Crystal record: HfSc2PdCu2Zn3 (Amm2)

This crystal was modelled from Hf3AuCu2Zn3 (P-62m) by replacing Au by Pd, then replacing 66.7% of the Hf by Sc in an ordered pattern.

How was it computed?
We optimised the atoms and lattice with plane-wave PBEsol in GPAW, keeping the symmetry. We then ran r2SCAN (VASP) on the result. For comparison we relaxed it with the machine-learned potential SevenNet-0.

Computing times, on virtual CPUs of a shared Intel Xeon server
Method | k-points | One run
PBEsol (GPAW) | 5×5×10 | 6 min on 6 CPUs
r2SCAN (VASP) | 5×5×10 | not given
SevenNet-0 | n/a | under 1 s on 1 CPU
One run is the wall time to compute the 9-atom cell from scratch, at fixed geometry with those k-points, plus any analysis of its bands, orbitals and charges, which differs between methods.

The density of states is a broadened average over interpolated bands, and can be 20% or more from the value at the Fermi level itself.

What does the calculation predict?
Property | Method and value
Formation energy (eV/atom) | PBEsol gives −0.397, SevenNet-0 gives −0.416
Volume per atom (Å³) | PBEsol gives 15.93, SevenNet-0 gives 16.66
Bulk modulus (GPa) | SevenNet-0 gives 104
Density of states within 0.4 eV of E_F (states/eV per atom) | PBEsol gives 0.74, r2SCAN gives 0.67

It has no band gap in PBEsol.

What is known of its stability?
At 0 K, SevenNet-0 finds it unstable, with imaginary vibration in a supercell of 36 atoms (down to 33i cm⁻¹). Its PBEsol energy of mixing from Hf3PdCu2Zn3 and Sc3PdCu2Zn3 in the P-62m structure is +3 meV/atom.

Where are the atoms?
data_HfSc2PdCu2Zn3
_symmetry_space_group_name_H-M 'Amm2'
_symmetry_Int_Tables_number 38
_cell_length_a 3.318
_cell_length_b 12.239
_cell_length_c 7.061
_cell_angle_alpha 90
_cell_angle_beta 90
_cell_angle_gamma 90
loop_
_atom_site_label
_atom_site_fract_x
_atom_site_fract_y
_atom_site_fract_z
Cu1 0.5 0.3336 0.0014
Zn1 0.5 0.3594 0.3587
Zn2 0.5 0 0.2816
Sc1 0 0.196 0.1962
Hf1 0 0 0.6048
Pd1 0 0 0.0009